Relaxed structures: Al3B3P4As2

One point defect at a time was put into Al3B3P4As2: Al vacancy (site 1 of 3); As vacancy (4-fold site). The perfect cell has 48 atoms. Its lattice was held, and the atoms relaxed.

A neutral Al vacancy (site 1 of 3) in Al3B3P4As2 (Cm), 48-atom cell, relaxed in r2SCAN:
47
Lattice="2.0992 -7.1601 -5.8779 -2.0992 -7.1601 5.8779 -7.4227 1.79 -5.9046" pbc="T T T"
P -5.494 -5.391 -9.655
Al -3.201 -5.441 -9.013
P -6.582 -10.751 -6.73
P -6.599 -7.161 -6.733
P -6.602 -3.577 -6.739
P -6.598 -0.022 -6.715
As -2.868 -8.918 -6.649
As -2.876 -5.373 -6.615
As 0.017 -7.157 -6.476
Al -4.326 -10.718 -5.95
Al -4.348 -7.152 -5.949
Al -4.345 -3.578 -5.944
B -0.927 -8.947 -5.779
B -0.921 -5.376 -5.767
P -0.87 -8.942 -3.806
P -0.873 -5.381 -3.797
P -7.573 -1.753 -3.769
P -4.275 -10.636 -3.67
P -7.626 -8.95 -3.713
P -4.272 -7.158 -3.671
P -7.625 -5.388 -3.697
P -4.319 -3.674 -3.652
Al -5.27 -1.647 -3.197
Al -2.066 -10.728 -2.974
B 0.967 -8.945 -3.048
Al -2.071 -7.163 -2.954
B 0.958 -5.379 -3.021
Al -2.096 -3.596 -2.984
Al -5.466 -8.884 -2.782
Al -5.482 -5.463 -2.757
As -2.068 -10.741 -0.559
As -2.105 -3.602 -0.571
As -2.055 -7.171 -0.533
As -5.046 -8.797 -0.403
As -5.082 -5.588 -0.314
B -0.058 -10.742 0.029
B -0.048 -7.162 0.03
B -0.083 -3.545 -0.015
B -0.067 -0.063 -0.037
B -3.019 -8.956 0.166
B -3.029 -5.407 0.2
P -6.145 -7.068 1.581
P -2.968 -8.961 2.119
P -2.909 -5.356 2.149
B -1.19 -8.967 2.942
Al -4.185 -7.148 2.858
B -1.096 -5.36 2.902

A neutral Al vacancy (site 1 of 3) in Al3B3P4As2 (Cm), 48-atom cell, relaxed in PBEsol:
47
Lattice="2.0803 -7.1142 -5.8348 -2.0803 -7.1142 5.8348 -7.4323 1.7786 -5.8886" pbc="T T T"
P -5.527 -5.358 -9.606
Al -3.223 -5.44 -8.986
P -6.605 -10.68 -6.711
P -6.623 -7.115 -6.721
P -6.623 -3.554 -6.724
P -6.591 -0.019 -6.69
As -2.844 -8.858 -6.612
As -2.855 -5.343 -6.588
As 0.016 -7.11 -6.425
Al -4.356 -3.56 -5.951
Al -4.366 -7.107 -5.942
B -0.921 -8.889 -5.737
B -0.921 -5.342 -5.728
P -0.874 -8.887 -3.779
P -0.876 -5.348 -3.771
P -7.589 -1.747 -3.76
P -4.305 -10.563 -3.662
P -7.647 -8.889 -3.717
P -4.293 -7.117 -3.664
P -7.643 -5.354 -3.703
P -4.335 -3.663 -3.658
Al -5.278 -1.63 -3.192
Al -2.095 -10.663 -2.967
B 0.951 -8.891 -3.014
B 0.946 -5.345 -2.993
Al -2.117 -3.571 -2.976
Al -2.094 -7.118 -2.942
Al -5.504 -8.822 -2.748
Al -5.509 -5.429 -2.735
As -2.066 -10.666 -0.554
As -2.087 -3.579 -0.564
As -2.048 -7.122 -0.526
As -5.036 -8.702 -0.366
As -5.053 -5.55 -0.315
Al -6.42 -3.527 -0.112
B -0.053 -10.672 0.025
B -0.04 -7.115 0.027
B -0.067 -3.527 -0.011
B -0.05 -0.055 -0.031
B -3.004 -8.892 0.168
B -3.008 -5.365 0.192
P -6.132 -7.056 1.477
P -2.952 -8.897 2.11
P -2.9 -5.326 2.131
Al -4.209 -7.103 2.825
B -1.175 -8.907 2.923
B -1.091 -5.326 2.886

A neutral As vacancy (4-fold site) in Al3B3P4As2 (Cm), 48-atom cell, spin-polarized, relaxed in r2SCAN:
47
Lattice="2.0992 -7.1601 -5.8779 -2.0992 -7.1601 5.8779 -7.4227 1.79 -5.9046" pbc="T T T"
P -5.515 -5.371 -9.628
Al -3.291 -5.368 -8.82
P -6.591 0.013 -6.766
P -6.595 -10.75 -6.741
P -6.578 -7.17 -6.726
P -6.58 -3.578 -6.726
As -2.917 -9.035 -6.493
As 0.009 -7.168 -6.468
As -2.913 -5.373 -6.475
B 2.022 -7.163 -5.899
Al -4.35 -3.557 -5.851
B -0.913 -8.97 -5.751
Al -4.347 -7.191 -5.85
B -0.913 -5.372 -5.752
P -4.225 -10.814 -3.881
P -4.222 0.085 -3.891
P -7.614 -8.962 -3.755
P -0.878 -8.947 -3.784
P -0.874 -5.372 -3.786
P -7.632 -5.378 -3.746
P -7.593 -1.77 -3.741
P -4.343 -7.077 -3.555
P -4.353 -3.662 -3.557
Al -2.08 -10.756 -3.011
Al -5.367 -9.029 -3.003
B 0.953 -8.945 -3.015
Al -2.095 -7.154 -2.974
B 0.953 -5.373 -3.02
Al -2.105 -3.592 -2.976
Al -5.351 -1.698 -2.993
Al -5.581 -5.372 -2.594
As -2.08 -10.738 -0.59
As -5.026 -8.87 -0.627
As -2.045 -7.149 -0.564
As -2.041 -3.586 -0.565
Al -6.372 -6.847 -0.313
Al -6.372 -3.889 -0.3
B -0.064 -10.745 0.002
B -0.037 -7.171 0.019
B -0.03 -3.564 0.009
B -3.02 -8.933 0.114
B -2.782 -5.366 0.195
P -2.999 -8.96 2.076
P -2.927 -5.362 2.093
B -1.181 -8.951 2.852
Al -4.177 -7.138 2.862
B -1.137 -5.373 2.889

A neutral As vacancy (4-fold site) in Al3B3P4As2 (Cm), 48-atom cell, spin-polarized, relaxed in PBEsol:
47
Lattice="2.0803 -7.1142 -5.8348 -2.0803 -7.1142 5.8348 -7.4323 1.7786 -5.8886" pbc="T T T"
P -5.549 -5.338 -9.581
Al -3.328 -5.333 -8.758
P -6.611 -10.679 -6.722
P -6.602 -7.125 -6.714
P -6.603 -3.557 -6.711
P -6.606 0.009 -6.746
As -2.904 -8.977 -6.441
As 0.006 -7.122 -6.417
As -2.893 -5.336 -6.422
B 2.019 -7.118 -5.851
Al -4.366 -7.144 -5.838
Al -4.369 -3.533 -5.835
B -0.913 -8.91 -5.712
B -0.906 -5.337 -5.711
P -4.24 -10.748 -3.89
P -4.233 0.089 -3.897
P -7.63 -8.904 -3.752
P -0.88 -8.891 -3.759
P -7.65 -5.342 -3.755
P -0.874 -5.338 -3.759
P -7.611 -1.762 -3.742
P -4.37 -7.025 -3.546
P -4.378 -3.641 -3.543
Al -2.106 -10.687 -3
Al -5.386 -8.981 -2.991
B 0.94 -8.888 -2.985
Al -2.121 -7.11 -2.974
B 0.942 -5.339 -2.989
Al -2.129 -3.568 -2.974
Al -5.37 -1.674 -2.98
Al -5.609 -5.336 -2.581
As -2.067 -10.67 -0.583
As -4.995 -8.813 -0.619
As -2.043 -7.105 -0.567
As -2.035 -3.561 -0.565
Al -6.358 -6.792 -0.356
Al -6.357 -3.878 -0.346
B -0.052 -10.678 0.001
B -0.03 -7.121 0.014
B -0.02 -3.546 0.009
B -3.002 -8.878 0.109
B -2.762 -5.331 0.188
P -2.98 -8.902 2.057
P -2.914 -5.327 2.073
B -1.17 -8.896 2.835
Al -4.179 -7.093 2.832
B -1.123 -5.337 2.866
